Orthorhombic MnPd2PtO6 from first principles

MnPd2PtO6 was built from MnPt3O6 (Cmmm) by replacing 66.7% of the Pt by Pd in an ordered pattern.

The geometry is from r2SCAN (500 eV cutoff) under symmetry constraints. Values from PBEsol follow a separate relaxation.

Computing times, on virtual CPUs of a shared AMD EPYC server
Method | k-points | One run
r2SCAN | 6×6×11 | 2.6 min on 1 CPU
PBEsol | 6×6×11 | 98 s on 1 CPU
HISS | 6×6×10 | 58 s on 12 CPUs
HSE06 | 6×6×10 | 60 s on 12 CPUs
PBEsol+DMFT (w2dynamics) | 12×6×6 | not given
One run is the wall time to compute the 10-atom cell from scratch, at fixed geometry with those k-points, plus any analysis of its bands, orbitals and charges, which differs between methods. DMFT's k-points and times are for primitive cells, which can have fewer atoms, and one run covers its bands and all the iterations of its loop.

r2SCAN tends to overstate a metal's moments. r2SCAN often misses the gap of magnetic compounds like this one. The formation energy's elemental references include antiferromagnetic fcc Mn. The density of states is a broadened average over interpolated bands, and can be 20% or more from the value at the Fermi level itself. Bulk MnPd2PtO6 was computed with parallel spins. At its relaxed geometry under PBEsol, the lower of two antiparallel starts ends within 15 meV per magnetic atom, so the true order is left open. That test may not hold for r2SCAN, which finds much larger moments.

The crystal is orthorhombic (Cmmm). Its primitive cell in JSON:
{"lattice_angstrom": [[3.5649, -4.9636, 0.0], [3.5649, 4.9636, 0.0], [0.0, 0.0, 3.1745]], "species": ["O", "O", "O", "O", "O", "O", "Mn", "Pt", "Pd", "Pd"], "fractional": [[0.8556, 0.1444, 0.5], [0.1444, 0.8556, 0.5], [0.8351, 0.582, 0.0], [0.1649, 0.418, 0.0], [0.582, 0.8351, 0.0], [0.418, 0.1649, 0.0], [0.0, 0.0, 0.0], [0.5, 0.5, 0.0], [0.0, 0.5, 0.5], [0.5, 0.0, 0.5]]}

At 0 K, r2SCAN finds no imaginary vibration at the zone centre, though PBEsol finds it unstable against strain.

Property | r2SCAN | PBEsol
Formation energy (eV/atom) | −0.892 | −0.753
Spin moment per atom (μB) | 0.47 | 0.35
Volume per atom (Å³) | 11.23 | 11.04
Density of states within 0.4 eV of E_F (states/eV per atom) | 0.37 | 0.38

It has no band gap in r2SCAN, and the states at the Fermi level are mainly O p and Pd d. Dynamical mean-field theory (PBEsol+DMFT in w2dynamics; U = 6.8 eV and J = 0.76 eV on Mn d; U = 5.2 eV and J = 0.7 eV on Pd d; a static U of 8 eV on O p) describes the paramagnet at 600 K. Such results depend on U and J, and some true Mott insulators stay metals. The paramagnet is a metal whose carriers scatter off the localised d electrons of Mn, so no mass enhancement is given. It has unscreened d moments of up to 4.8 μB.